Relaxed structures: ScF3

In ScF3, every Sc atom was replaced by Al, In or Lu. Each began in the structure of ScF3, and the atoms and the lattice relaxed within its symmetry.

LuF3 (Pm-3m), relaxed in PBEsol (VASP):
{"group": "Pm-3m", "cell": {"a": 4.266}, "sites": [["F", "3d", 0, 0, 0.5], ["Lu", "1a", 0, 0, 0]]}
